Computed properties of LiZrRuBi (F-43m)

This crystal was modelled from LiZrRuSb (F-43m) by replacing Sb by Bi.

How was it computed?
We optimised the atoms and lattice with plane-wave r2SCAN in VASP, keeping the symmetry. We then ran the hybrid HSE06 (VASP) on the result.

Computing times, on virtual CPUs of a shared Intel Xeon server
Method | k-points | One run
r2SCAN (VASP) | 8×8×8 | not given
MS2 (GPAW) | 8×8×8 | 82 s on 2 CPUs
TASK (VASP) | 8×8×8 | not given
HSE06 (VASP) | 5×5×5 | not given
DD-r2SCANH (VASP) | 5×5×5 | not given
One run is the wall time to compute the 4-atom cell from scratch, at fixed geometry with those k-points, plus any analysis of its bands, orbitals and charges, which differs between methods. One run of DD-r2SCANH (VASP) leaves out the run for its permittivity.

Spin-orbit coupling is left out of the gap, though the crystal holds Bi. A mobility here is the drift mobility that phonons alone allow, with no impurities, defects or alloy disorder; a Hall mobility can be 0.6 to 2 times that. It is from the Boltzmann equation at the r2SCAN geometry, with bands fitted to a separate HSE06 run and spin–orbit coupling added. The phonons and couplings are PBEsol's, as the program for them takes no meta-GGA. The phonons are adjusted to match the speeds of sound and zone-centre vibrations of r2SCAN (VASP), and PBEsol's permittivity is lowered by a rule tuned to measured ones. In tests with r2SCAN the mobility was 0.7 to 1.2 times the highest measured one for the purest crystals (Si, Ge, GaAs and InP). Across 33 crystals this ratio was typically 1.3, as it was with PBEsol, and between 0.8 and 5 in four cases out of five. A change of under about 10% can be numerical.

Where are the atoms?
Cubic, F-43m (No. 216), with a = 6.539 Å
Li 4a (0, 0, 0)
Zr 4c (1/4, 1/4, 1/4)
Ru 4b (0, 0, 1/2)
Bi 4d (1/4, 1/4, 3/4)

What is known of its stability?
At 0 K, r2SCAN finds no imaginary vibration at the zone centre, though the machine-learned potential SevenNet-0+D3(BJ) finds it unstable against strain.

What does the calculation predict?
Method | Band gap (eV) | Formation energy (eV/atom) | Volume per atom (Å³) | Electron mobility at 300 K (mean over directions), in cm²/(V s)
r2SCAN | 0.77 | −0.449 | 17.47 | 156.9
HSE06 | 1.10 | n/a | n/a | n/a

In r2SCAN the gap is indirect; the valence edge is mainly Ru d; the conduction edge is mainly Bi s, Zr s and Ru s. All-electron LDA in the program Elk disagrees on the band gap, giving 0.33 eV. Local-orbital vdW-DF-cx in the program SIESTA disagrees on the band gap, giving 0.42 eV.